Relaxed structures: Bi4Se3

In Bi4Se3, every Bi atom was replaced by Mo, In or Sb. Each began in the structure of Bi4Se3, and the atoms and the lattice relaxed within its symmetry.

Bi4Se3 (R-3m), relaxed in r2SCAN (VASP):
{"group": "R-3m", "cell": {"a": 4.281, "c": 41.944}, "sites": [["Bi", "6c", 0, 0, 0.1462], ["Bi", "6c", 0, 0, 0.2888], ["Se", "3a", 0, 0, 0], ["Se", "6c", 0, 0, 0.4138]]}

Mo4Se3 (R-3m), unstable to distortion according to a learned potential, relaxed in r2SCAN (VASP):
{"group": "R-3m", "cell": {"a": 3.19, "c": 42.246}, "sites": [["Mo", "6c", 0, 0, 0.1479], ["Mo", "6c", 0, 0, 0.2865], ["Se", "3a", 0, 0, 0], ["Se", "6c", 0, 0, 0.4205]]}

Mo4Se3 (R-3m), unstable to distortion according to a learned potential, relaxed in PBEsol (VASP):
{"group": "R-3m", "cell": {"a": 3.126, "c": 41.89}, "sites": [["Mo", "6c", 0, 0, 0.1473], ["Mo", "6c", 0, 0, 0.2862], ["Se", "3a", 0, 0, 0], ["Se", "6c", 0, 0, 0.4221]]}

In4Se3 (R-3m), relaxed in r2SCAN (VASP):
{"group": "R-3m", "cell": {"a": 4.128, "c": 37.42}, "sites": [["In", "6c", 0, 0, 0.1388], ["In", "6c", 0, 0, 0.2878], ["Se", "3a", 0, 0, 0], ["Se", "6c", 0, 0, 0.4298]]}

In4Se3 (R-3m), relaxed in PBEsol (VASP):
{"group": "R-3m", "cell": {"a": 4.08, "c": 37.015}, "sites": [["In", "6c", 0, 0, 0.139], ["In", "6c", 0, 0, 0.2875], ["Se", "3a", 0, 0, 0], ["Se", "6c", 0, 0, 0.4292]]}

Sb4Se3 (R-3m), relaxed in PBEsol (VASP) (doubtful: it relaxed to a cell whose proportions differ from the given one's by over 8%):
{"group": "R-3m", "cell": {"a": 4.123, "c": 38.739}, "sites": [["Sb", "6c", 0, 0, 0.1458], ["Sb", "6c", 0, 0, 0.2872], ["Se", "3a", 0, 0, 0], ["Se", "6c", 0, 0, 0.4187]]}

In4Se3 (R-3m), held on the lattice of Bi4Se3, relaxed in r2SCAN (VASP):
{"group": "R-3m", "cell": {"a": 4.284, "c": 41.816}, "sites": [["In", "6c", 0, 0, 0.1372], ["In", "6c", 0, 0, 0.2915], ["Se", "3a", 0, 0, 0], ["Se", "6c", 0, 0, 0.4382]]}

In4Se3 (R-3m), held on the lattice of Bi4Se3, relaxed in PBEsol (VASP):
{"group": "R-3m", "cell": {"a": 4.266, "c": 39.465}, "sites": [["In", "6c", 0, 0, 0.1361], ["In", "6c", 0, 0, 0.2895], ["Se", "3a", 0, 0, 0], ["Se", "6c", 0, 0, 0.4321]]}
